Relaxed structures: SrZrTe6

Sheets with different numbers of (001) layers were taken from layered SrZrTe6, stacked as in the bulk. Indices refer to the conventional cell of the ordered crystal (Amm2). Each sheet stands free in vacuum, and its atoms and in-plane lattice relaxed.

A sheet of SrZrTe6 (Amm2), 1 layer, relaxed in PBE+D3(BJ) (GPAW):
8
Lattice="4.3036 0 0 0 4.3036 0 0 0 22.1984" pbc="T T F"
Te 2.152 0 6.522
Te 0 2.152 6.522
Sr 0 0 9.252
Te 2.152 2.152 10.522
Te 0 0 12.548
Zr 2.152 2.152 13.478
Te 2.152 0 15.689
Te 0 2.152 15.689

A sheet of SrZrTe6 (Amm2), 2 layers, relaxed in PBE+D3(BJ) (GPAW):
16
Lattice="4.2961 0 0 0 4.2912 0 0 0 34.8442" pbc="T T F"
Te 2.148 0 6.507
Te 0 2.146 6.508
Sr 0 0 9.242
Te 2.148 2.146 10.513
Te 0 0 12.54
Zr 2.148 2.146 13.471
Te 2.148 0 15.7
Te 0 2.146 15.696
Te 0 0 19.201
Te 2.148 2.146 19.171
Sr 2.148 0 21.888
Te 0 2.146 23.172
Te 2.148 0 25.19
Zr 0 2.146 26.123
Te 0 0 28.345
Te 2.148 2.146 28.344
